Relaxed structures: Cd3SSe2

In Cd3SSe2, one S atom in 4 was replaced by P, As or Sb. All runs used one cell of 24 atoms, in which the atoms and the lattice relaxed.

P substituting for S in Cd3SSe2 (P-3m1), 1 in 4, relaxed in PBEsol (Quantum ESPRESSO):
{"group": "P-3m1", "cell": {"a": 7.85, "c": 9.655}, "sites": [["Cd", "1a", 0, 0, 0], ["Cd", "2d", "1/3", "2/3", 0.6556], ["Cd", "3e", 0, 0.5, 0], ["Cd", "6i", 0.1645, 0.329, 0.3449], ["P", "1b", 0, 0, 0.5], ["S", "3f", 0, 0.5, 0.5], ["Se", "2d", "1/3", "2/3", 0.1821], ["Se", "6i", 0.1689, 0.3378, 0.8335]]}

As substituting for S in Cd3SSe2 (P-3m1), 1 in 4, relaxed in PBEsol (Quantum ESPRESSO):
{"group": "P-3m1", "cell": {"a": 7.879, "c": 9.678}, "sites": [["As", "1b", 0, 0, 0.5], ["Cd", "1a", 0, 0, 0], ["Cd", "2d", "1/3", "2/3", 0.6557], ["Cd", "3e", 0, 0.5, 0], ["Cd", "6i", 0.1677, 0.3355, 0.3417], ["S", "3f", 0, 0.5, 0.5], ["Se", "2d", "1/3", "2/3", 0.18], ["Se", "6i", 0.1691, 0.3382, 0.8338]]}

Sb substituting for S in Cd3SSe2 (P-3m1), 1 in 4, relaxed in PBEsol (Quantum ESPRESSO):
{"group": "P-3m1", "cell": {"a": 7.929, "c": 9.738}, "sites": [["Cd", "1a", 0, 0, 0], ["Cd", "2d", "1/3", "2/3", 0.6561], ["Cd", "3e", 0, 0.5, 0], ["Cd", "6i", 0.1732, 0.3464, 0.3356], ["S", "3f", 0, 0.5, 0.5], ["Sb", "1b", 0, 0, 0.5], ["Se", "2d", "1/3", "2/3", 0.1751], ["Se", "6i", 0.1695, 0.3391, 0.8348]]}
